Relaxed structures: HfVS4

Sheets with different numbers of (100) layers were taken from layered HfVS4, stacked as in the bulk. Indices refer to the conventional cell of the ordered crystal (P2/c). On the hexagonal axes of the simpler crystal in which V and Hf aren't told apart, (100) is of the type {0001}. Each sheet stands free in vacuum, and its atoms and in-plane lattice relaxed.

A sheet of HfVS4 (P2/c), 1 layer, spin-polarized, relaxed in PBE+D3(BJ) (VASP):
12
Lattice="6.8575 0 0 0 5.8976 0 0 0 15.9385" pbc="T T F"
S 5.926 2.402 6.493
S 2.673 2.503 6.53
S 0.931 5.351 6.493
S 4.185 5.452 6.53
Hf 0.857 1.474 7.969
V 4.179 1.474 7.969
V 2.678 4.423 7.969
Hf 6 4.423 7.969
S 2.673 0.446 9.409
S 5.926 0.547 9.446
S 4.185 3.394 9.409
S 0.931 3.495 9.446

A sheet of HfVS4 (P2/c), 2 layers, spin-polarized, relaxed in PBE+D3(BJ) (VASP):
24
Lattice="6.8489 0 0 0 5.8878 0 0 0 21.5584" pbc="T T F"
S 5.908 2.397 6.469
S 2.688 2.513 6.528
S 0.941 5.341 6.469
S 4.161 5.457 6.528
Hf 0.869 1.474 7.92
Hf 5.98 4.418 7.92
V 4.191 1.445 7.999
V 2.658 4.389 7.999
S 2.649 0.454 9.408
S 5.926 0.55 9.415
S 4.2 3.398 9.408
S 0.923 3.493 9.415
S 5.926 2.448 12.144
S 0.923 5.392 12.144
S 2.649 2.543 12.151
S 4.2 5.487 12.151
Hf 0.869 1.524 13.639
V 4.191 1.553 13.56
V 2.658 4.497 13.56
Hf 5.98 4.468 13.639
S 2.688 0.485 15.03
S 4.161 3.429 15.03
S 5.908 0.6 15.09
S 0.941 3.544 15.09
